Li2AgAl (Fm-3m)

Li2AgAl was built from Li2AgSn (Fm-3m) by replacing Sn by Al.

LDA: plane-wave DFT (VASP), gave the structure
PET-MAD-S 1.6: machine-learned potential, relaxed for itself
r2SCAN: meta-GGA DFT (GPAW), relaxed for itself

Computing times, on virtual CPUs of a shared server
Method | k-points | One run
LDA (VASP) | 10×10×10 | not given
r2SCAN (GPAW) | 10×10×10 | 67 s on 2 CPUs
PET-MAD-S 1.6 | n/a | under 1 s on 1 CPU
One run is the wall time to compute the 4-atom cell from scratch, at fixed geometry with those k-points, plus any analysis of its bands, orbitals and charges, which differs between methods.

A machine-learned potential finds that this structure, once disturbed, distorts and gains at least 45 meV per atom. The density of states is a broadened average over interpolated bands, and can be 20% or more from the value at the Fermi level itself. The Fermi velocity is from interpolated bands, which at times puts it 10 to 20% too low.

Property | LDA | PET-MAD-S 1.6 | r2SCAN
Formation energy (eV/atom) | −0.192 | −0.114 | −0.112
Volume per atom (Å³) | 14.06 | 15.32 | 15.17
Bulk modulus (GPa) | 56 | 41 | n/a
Density of states at E_F (states/eV per atom) | 0.29 | n/a | 0.29
Shear modulus (GPa) | 26 | 18 | n/a
Highest phonon at Γ (cm⁻¹) | 423 | 403 | n/a
Mean Fermi velocity (10⁵ m/s) | 10.7 | n/a | 11.1

It has no band gap in LDA, and the states at the Fermi level are mainly Ag p, Al p and Ag d.

A sample of this composition has been made, with a cell that fits F-43m (quoted by Weiss et al., 1968).

At 0 K, LDA finds no imaginary vibration at the zone centre.

The crystal is cubic (Fm-3m). Its primitive cell in POSCAR format:
Li2AgAl
1.0
0 3.0407 3.0407
3.0407 0 3.0407
3.0407 3.0407 0
Li Ag Al
2 1 1
Direct
0.75 0.75 0.75
0.25 0.25 0.25
0 0 0
0.5 0.5 0.5